Crystal record: Hf5CN4 (I4/mmm)

This crystal was derived from Zr5CN4 (I4/mmm; itself made from ZrN by substitution) by replacing Zr by Hf.

Method
VASP relaxed the cell in PBE, with PBE PAW potentials (C, N, Hf_pv), a 520 eV cutoff, Gaussian smearing of 0.1 eV. A copy was also relaxed with the machine-learned potential SevenNet-l3i5.

Computing times, on virtual CPUs of a shared server
Method | k-points | One run
PBE (VASP) | 9×9×9 | 6.8 min on 1 CPU
r2SCAN (VASP) | 9×9×9 | 8.8 min on 2 CPUs
SevenNet-l3i5 | n/a | under 1 s on 1 CPU
One run is the wall time to compute the 10-atom cell from scratch, at fixed geometry with those k-points, plus any analysis of its bands, orbitals and charges, which differs between methods.

The formation energy's elemental references include diamond-cubic C. The density of states is a broadened average over interpolated bands, and can be 20% or more from the value at the Fermi level itself.

Structure
The crystal is tetragonal (I4/mmm). Its primitive cell in extended XYZ format, in Å:
10
Lattice="0 -3.2207 0 -3.2207 0 0 1.6104 -1.6104 -11.4106" pbc="T T T"
C -1.61 -1.61 0
N 0 -3.221 -6.848
N -1.61 -1.61 -9.104
N 0 -3.221 -2.307
N -1.61 -1.61 -4.563
Hf 0 -3.221 -9.141
Hf 0 0 0
Hf -1.61 -1.61 -2.27
Hf 0 -3.221 -4.578
Hf -1.61 -1.61 -6.832

Properties
Formation energy (eV/atom): PBE gives −1.634, SevenNet-l3i5 gives −1.658
Volume per atom (Å³): PBE gives 11.84, SevenNet-l3i5 gives 11.86
Bulk modulus (GPa): SevenNet-l3i5 gives 259
Density of states at E_F (states/eV per atom): PBE gives 0.27

It has no band gap in PBE, and the states at the Fermi level are mainly Hf d.

Stability
At 0 K, SevenNet-l3i5 finds no imaginary vibration in a supercell of 40 atoms.